Relaxed structures: La5SnTe4

Films of La5SnTe4 were cut with (100) or (110) faces. Each has the bulk's composition, and bare surfaces. Indices refer to the conventional cell of the ordered crystal (I4/m). The in-plane lattice was held at the bulk's, and all atoms relaxed.

The (100) surface of La5SnTe4 (I4/m), 10.2 Å film, relaxed in r2SCAN:
20
Lattice="6.5121 0 0 0 10.3245 0 0 0 22.2089" pbc="T T F"
Te 0 0.917 6.348
La 3.256 0.854 6.78
Te 3.256 8.18 7.44
La 0 8.233 7.681
Sn 0 5.151 8.405
La 3.256 5.216 8.635
La 0 2.137 9.453
Te 3.256 2.091 9.623
Te 0 9.319 10.601
La 3.256 9.32 10.643
La 0 6.167 11.566
Te 3.256 6.168 11.608
Te 0 3.071 12.586
La 3.256 3.025 12.756
La 0 10.271 13.574
Sn 3.256 0.011 13.804
La 3.256 7.254 14.528
Te 0 7.307 14.769
La 0 4.309 15.429
Te 3.256 4.245 15.861

The (100) surface of La5SnTe4 (I4/m), 10.2 Å film, relaxed in PBEsol:
20
Lattice="6.4038 0 0 0 10.1524 0 0 0 22.2089" pbc="T T F"
Te 0 0.936 6.418
La 3.202 0.855 6.843
Te 3.202 8.038 7.495
La 0 8.132 7.734
Sn 0 5.063 8.442
La 3.202 5.116 8.662
La 0 2.063 9.502
Te 3.202 2.061 9.654
Te 0 9.157 10.628
La 3.202 9.164 10.629
La 0 6.065 11.58
Te 3.202 6.072 11.581
Te 0 3.016 12.554
La 3.202 3.014 12.707
La 0 10.113 13.547
Sn 3.202 0.013 13.767
La 3.202 7.096 14.475
Te 0 7.191 14.714
La 0 4.221 15.366
Te 3.202 4.14 15.791

The (110) surface of La5SnTe4 (I4/m), 14.4 Å film, relaxed in r2SCAN:
20
Lattice="6.5121 0 0 -3.2561 7.3005 0 0 0 25.916" pbc="T T F"
Te 3.256 1.572 6.285
La 0 1.6 6.664
Te 0 4.468 7.78
La 3.256 4.317 8.064
La 3.256 0.041 9.269
Sn 3.256 7.289 9.268
La 0 2.874 10.742
Te 3.256 2.906 10.865
Te 0 5.824 12.196
La 3.256 5.906 12.174
La 3.256 1.395 13.742
Te 0 1.476 13.72
Te 3.256 4.394 15.051
La 0 4.426 15.174
Sn 3.256 0.011 16.648
La 3.256 7.26 16.647
La 3.256 2.984 17.852
Te 0 2.832 18.136
La 0 5.7 19.252
Te 3.256 5.728 19.631

The (110) surface of La5SnTe4 (I4/m), 14.4 Å film, relaxed in PBEsol:
20
Lattice="6.4038 0 0 -3.2019 7.1788 0 0 0 25.916" pbc="T T F"
Te 3.202 1.519 6.397
La 0 1.578 6.746
Te 0 4.405 7.863
La 3.202 4.236 8.126
La 3.202 0.04 9.35
Sn 3.202 7.169 9.331
La 0 2.849 10.793
Te 3.202 2.864 10.889
Te 0 5.732 12.213
La 3.202 5.791 12.214
Te 0 1.447 13.703
La 3.202 1.388 13.703
Te 3.202 4.315 15.027
La 0 4.33 15.123
Sn 3.202 0.01 16.585
La 3.202 7.139 16.566
La 3.202 2.943 17.79
Te 0 2.774 18.053
La 0 5.601 19.171
Te 3.202 5.66 19.519
